Relaxed structures: AlIn3O6

One point defect at a time was put into AlIn3O6: In vacancy (site 3 of 3); H interstitial. The perfect cell has 40 atoms. Its lattice was held, and the atoms relaxed.

A neutral In vacancy (site 3 of 3) in AlIn3O6 (R3), 40-atom cell, spin-polarized, relaxed in PBE (VASP):
{"group": "R3", "cell": {"a": 10.784, "c": 14.262}, "sites": [["Al", "3a", 0, 0, 0.3499], ["Al", "9b", 0.1675, 0.3356, 0.6833], ["In", "3a", 0, 0, 0.1358], ["In", "3a", 0, 0, 0.6655], ["In", "9b", 0.1661, 0.8309, 0.9737], ["In", "9b", 0.1673, 0.3371, 0.1898], ["In", "9b", 0.1688, 0.8262, 0.4682], ["O", "9b", 0.0006, 0.3148, 0.0848], ["O", "9b", 0.0044, 0.6442, 0.2525], ["O", "9b", 0.008, 0.1441, 0.2562], ["O", "9b", 0.0228, 0.1946, 0.5941], ["O", "9b", 0.0255, 0.8453, 0.7443], ["O", "9b", 0.1499, 0.6669, 0.7444], ["O", "9b", 0.1573, 0.4571, 0.5914], ["O", "9b", 0.1656, 0.1483, 0.4144]]}

A neutral H interstitial in AlIn3O6 (R3), 40-atom cell, relaxed in PBE (VASP):
41
Lattice="-5.3918 3.1129 -4.7541 5.3918 3.1129 -4.7541 0 -6.2259 -4.7541" pbc="T T T"
In 0.008 -0.02 -12.248
O -1.046 -1.378 -10.691
O 1.7 -0.224 -10.674
O -0.661 1.556 -10.676
Al -2.714 -1.575 -9.739
Al 2.7 -1.576 -9.738
Al 0.054 3.017 -9.614
In -0.029 -0.056 -9.183
O 3.526 -2.866 -8.474
O -1.905 -2.843 -8.445
O -4.218 -1.633 -8.449
O 1.218 -1.618 -8.437
O -2.015 -0.236 -8.434
O 3.443 -0.206 -8.367
O 0.711 1.768 -8.371
O -1.525 3.077 -8.449
O 0.716 4.397 -8.39
In -0.017 -3.069 -7.512
In -2.694 1.54 -7.488
In 2.594 1.566 -7.526
H 4.837 0.752 -6.848
In -2.71 -1.578 -6.696
In 2.711 -1.571 -6.674
In -0.026 3.106 -6.62
O 1.695 -3.341 -5.971
O -0.674 -1.545 -5.951
O 4.585 1.246 -6.032
O -1.049 -4.468 -5.942
O -3.71 0.127 -5.875
O 1.693 0.185 -5.912
O -1.022 1.331 -5.929
O -3.375 3.109 -5.945
O 2.037 3.073 -5.921
Al -0.02 -0.025 -4.999
In 0.015 -3.133 -4.474
In -2.696 1.538 -4.402
In 2.623 1.541 -4.349
O 0.791 -1.298 -3.662
O 0.638 1.35 -3.697
O -1.521 -0.091 -3.644
In 0.029 0.097 -1.969
